Relaxed structures: TiZrCN

In TiZrCN, every Ti atom was replaced by V, Mo or Hf. Each began in the structure of TiZrCN, and the atoms and the lattice relaxed within its symmetry.

TiZrCN (P4mm), relaxed in optB86b-vdW (VASP):
{"group": "P4mm", "cell": {"a": 3.172, "c": 8.949}, "sites": [["C", "1a", 0, 0, 0.7378], ["C", "1b", 0.5, 0.5, 0.9966], ["N", "1a", 0, 0, 0.2615], ["N", "1b", 0.5, 0.5, 0.5064], ["Ti", "1a", 0, 0, 0.5122], ["Ti", "1b", 0.5, 0.5, 0.7412], ["Zr", "1a", 0, 0, 0.9895], ["Zr", "1b", 0.5, 0.5, 0.2549]]}

TiZrCN (P4mm), relaxed in SCAN (VASP):
{"group": "P4mm", "cell": {"a": 3.174, "c": 8.956}, "sites": [["C", "1a", 0, 0, 0.7376], ["C", "1b", 0.5, 0.5, 0.9973], ["N", "1a", 0, 0, 0.2622], ["N", "1b", 0.5, 0.5, 0.5061], ["Ti", "1a", 0, 0, 0.5123], ["Ti", "1b", 0.5, 0.5, 0.7409], ["Zr", "1a", 0, 0, 0.9887], ["Zr", "1b", 0.5, 0.5, 0.2547]]}

TiZrCN (P4mm), relaxed in OFR2 (VASP):
{"group": "P4mm", "cell": {"a": 3.169, "c": 8.935}, "sites": [["C", "1a", 0, 0, 0.7373], ["C", "1b", 0.5, 0.5, 0.9967], ["N", "1a", 0, 0, 0.2623], ["N", "1b", 0.5, 0.5, 0.5064], ["Ti", "1a", 0, 0, 0.5119], ["Ti", "1b", 0.5, 0.5, 0.7409], ["Zr", "1a", 0, 0, 0.9894], ["Zr", "1b", 0.5, 0.5, 0.255]]}

TiZrCN (P4mm), relaxed in optB88-vdW (SIESTA):
{"group": "P4mm", "cell": {"a": 3.191, "c": 8.999}, "sites": [["C", "1a", 0, 0, 0.7378], ["C", "1b", 0.5, 0.5, 0.9968], ["N", "1a", 0, 0, 0.2616], ["N", "1b", 0.5, 0.5, 0.5063], ["Ti", "1a", 0, 0, 0.5127], ["Ti", "1b", 0.5, 0.5, 0.7411], ["Zr", "1a", 0, 0, 0.9891], ["Zr", "1b", 0.5, 0.5, 0.2546]]}

VZrCN (P4mm), unstable to distortion according to a learned potential, relaxed in PBEsol (GPAW):
{"group": "P4mm", "cell": {"a": 3.117, "c": 8.75}, "sites": [["C", "1a", 0, 0, 0.7363], ["C", "1b", 0.5, 0.5, 0.9942], ["N", "1a", 0, 0, 0.2609], ["N", "1b", 0.5, 0.5, 0.5091], ["V", "1a", 0, 0, 0.5173], ["V", "1b", 0.5, 0.5, 0.7372], ["Zr", "1a", 0, 0, 0.9859], ["Zr", "1b", 0.5, 0.5, 0.2591]]}

VZrCN (P4mm), unstable to distortion according to a learned potential, relaxed in OFR2 (VASP):
{"group": "P4mm", "cell": {"a": 3.13, "c": 8.806}, "sites": [["C", "1a", 0, 0, 0.7355], ["C", "1b", 0.5, 0.5, 0.9956], ["N", "1a", 0, 0, 0.2624], ["N", "1b", 0.5, 0.5, 0.5093], ["V", "1a", 0, 0, 0.5177], ["V", "1b", 0.5, 0.5, 0.7352], ["Zr", "1a", 0, 0, 0.9846], ["Zr", "1b", 0.5, 0.5, 0.2597]]}

VZrCN (P4mm), unstable to distortion according to a learned potential, relaxed in optB88-vdW (SIESTA):
{"group": "P4mm", "cell": {"a": 3.154, "c": 8.872}, "sites": [["C", "1a", 0, 0, 0.736], ["C", "1b", 0.5, 0.5, 0.9954], ["N", "1a", 0, 0, 0.2615], ["N", "1b", 0.5, 0.5, 0.5092], ["V", "1a", 0, 0, 0.5184], ["V", "1b", 0.5, 0.5, 0.7361], ["Zr", "1a", 0, 0, 0.9848], ["Zr", "1b", 0.5, 0.5, 0.2586]]}

MoZrCN (P4mm), unstable to distortion according to a learned potential, relaxed in PBEsol (GPAW):
{"group": "P4mm", "cell": {"a": 3.156, "c": 8.916}, "sites": [["C", "1a", 0, 0, 0.7432], ["C", "1b", 0.5, 0.5, 0.993], ["Mo", "1a", 0, 0, 0.5148], ["Mo", "1b", 0.5, 0.5, 0.747], ["N", "1a", 0, 0, 0.2531], ["N", "1b", 0.5, 0.5, 0.5026], ["Zr", "1a", 0, 0, 0.9921], ["Zr", "1b", 0.5, 0.5, 0.2543]]}

MoZrCN (P4mm), unstable to distortion according to a learned potential, relaxed in OFR2 (VASP):
{"group": "P4mm", "cell": {"a": 3.175, "c": 8.986}, "sites": [["C", "1a", 0, 0, 0.7434], ["C", "1b", 0.5, 0.5, 0.994], ["Mo", "1a", 0, 0, 0.5174], ["Mo", "1b", 0.5, 0.5, 0.7459], ["N", "1a", 0, 0, 0.2531], ["N", "1b", 0.5, 0.5, 0.5013], ["Zr", "1a", 0, 0, 0.9911], ["Zr", "1b", 0.5, 0.5, 0.2539]]}

MoZrCN (P4mm), unstable to distortion according to a learned potential, relaxed in optB88-vdW (SIESTA):
{"group": "P4mm", "cell": {"a": 3.198, "c": 9.07}, "sites": [["C", "1a", 0, 0, 0.7441], ["C", "1b", 0.5, 0.5, 0.9945], ["Mo", "1a", 0, 0, 0.5199], ["Mo", "1b", 0.5, 0.5, 0.7468], ["N", "1a", 0, 0, 0.252], ["N", "1b", 0.5, 0.5, 0.5], ["Zr", "1a", 0, 0, 0.9905], ["Zr", "1b", 0.5, 0.5, 0.2523]]}

HfZrCN (P4mm), relaxed in PBEsol (GPAW):
{"group": "P4mm", "cell": {"a": 3.239, "c": 9.199}, "sites": [["C", "1a", 0, 0, 0.7445], ["C", "1b", 0.5, 0.5, 0.0015], ["Hf", "1a", 0, 0, 0.5037], ["Hf", "1b", 0.5, 0.5, 0.7519], ["N", "1a", 0, 0, 0.2558], ["N", "1b", 0.5, 0.5, 0.4979], ["Zr", "1a", 0, 0, 0.9986], ["Zr", "1b", 0.5, 0.5, 0.246]]}

HfZrCN (P4mm), relaxed in optB86b-vdW (VASP):
{"group": "P4mm", "cell": {"a": 3.254, "c": 9.245}, "sites": [["C", "1a", 0, 0, 0.7437], ["C", "1b", 0.5, 0.5, 0.0007], ["Hf", "1a", 0, 0, 0.5043], ["Hf", "1b", 0.5, 0.5, 0.752], ["N", "1a", 0, 0, 0.2571], ["N", "1b", 0.5, 0.5, 0.4985], ["Zr", "1a", 0, 0, 0.9982], ["Zr", "1b", 0.5, 0.5, 0.2456]]}

HfZrCN (P4mm), relaxed in SCAN (VASP):
{"group": "P4mm", "cell": {"a": 3.248, "c": 9.237}, "sites": [["C", "1a", 0, 0, 0.7426], ["C", "1b", 0.5, 0.5, 0.0001], ["Hf", "1a", 0, 0, 0.5061], ["Hf", "1b", 0.5, 0.5, 0.752], ["N", "1a", 0, 0, 0.2584], ["N", "1b", 0.5, 0.5, 0.4988], ["Zr", "1a", 0, 0, 0.997], ["Zr", "1b", 0.5, 0.5, 0.245]]}

HfZrCN (P4mm), relaxed in OFR2 (VASP):
{"group": "P4mm", "cell": {"a": 3.247, "c": 9.226}, "sites": [["C", "1a", 0, 0, 0.7431], ["C", "1b", 0.5, 0.5, 0.0006], ["Hf", "1a", 0, 0, 0.5042], ["Hf", "1b", 0.5, 0.5, 0.7517], ["N", "1a", 0, 0, 0.2578], ["N", "1b", 0.5, 0.5, 0.4986], ["Zr", "1a", 0, 0, 0.9981], ["Zr", "1b", 0.5, 0.5, 0.2458]]}

HfZrCN (P4mm), relaxed in optB88-vdW (SIESTA):
{"group": "P4mm", "cell": {"a": 3.272, "c": 9.299}, "sites": [["C", "1a", 0, 0, 0.7437], ["C", "1b", 0.5, 0.5, 0.0007], ["Hf", "1a", 0, 0, 0.505], ["Hf", "1b", 0.5, 0.5, 0.7527], ["N", "1a", 0, 0, 0.2569], ["N", "1b", 0.5, 0.5, 0.4983], ["Zr", "1a", 0, 0, 0.9979], ["Zr", "1b", 0.5, 0.5, 0.2448]]}

VZrCN (P4mm), held on the lattice of TiZrCN, relaxed in r2SCAN (VASP):
{"group": "P4mm", "cell": {"a": 3.18, "c": 8.972}, "sites": [["C", "1a", 0, 0, 0.7348], ["C", "1b", 0.5, 0.5, 0.9973], ["N", "1a", 0, 0, 0.2627], ["N", "1b", 0.5, 0.5, 0.5092], ["V", "1a", 0, 0, 0.5208], ["V", "1b", 0.5, 0.5, 0.733], ["Zr", "1a", 0, 0, 0.9824], ["Zr", "1b", 0.5, 0.5, 0.2598]]}

VZrCN (P4mm), held on the lattice of TiZrCN, relaxed in PBEsol (GPAW):
{"group": "P4mm", "cell": {"a": 3.152, "c": 8.891}, "sites": [["C", "1a", 0, 0, 0.736], ["C", "1b", 0.5, 0.5, 0.9951], ["N", "1a", 0, 0, 0.2611], ["N", "1b", 0.5, 0.5, 0.5091], ["V", "1a", 0, 0, 0.5191], ["V", "1b", 0.5, 0.5, 0.7355], ["Zr", "1a", 0, 0, 0.9845], ["Zr", "1b", 0.5, 0.5, 0.2596]]}

VZrCN (P4mm), held on the lattice of TiZrCN, relaxed in OFR2 (VASP):
{"group": "P4mm", "cell": {"a": 3.169, "c": 8.936}, "sites": [["C", "1a", 0, 0, 0.7351], ["C", "1b", 0.5, 0.5, 0.9966], ["N", "1a", 0, 0, 0.263], ["N", "1b", 0.5, 0.5, 0.5094], ["V", "1a", 0, 0, 0.5191], ["V", "1b", 0.5, 0.5, 0.7331], ["Zr", "1a", 0, 0, 0.9833], ["Zr", "1b", 0.5, 0.5, 0.2604]]}

VZrCN (P4mm), held on the lattice of TiZrCN, relaxed in optB88-vdW (SIESTA):
{"group": "P4mm", "cell": {"a": 3.19, "c": 8.999}, "sites": [["C", "1a", 0, 0, 0.7356], ["C", "1b", 0.5, 0.5, 0.9964], ["N", "1a", 0, 0, 0.2617], ["N", "1b", 0.5, 0.5, 0.5093], ["V", "1a", 0, 0, 0.5199], ["V", "1b", 0.5, 0.5, 0.7344], ["Zr", "1a", 0, 0, 0.9835], ["Zr", "1b", 0.5, 0.5, 0.2591]]}
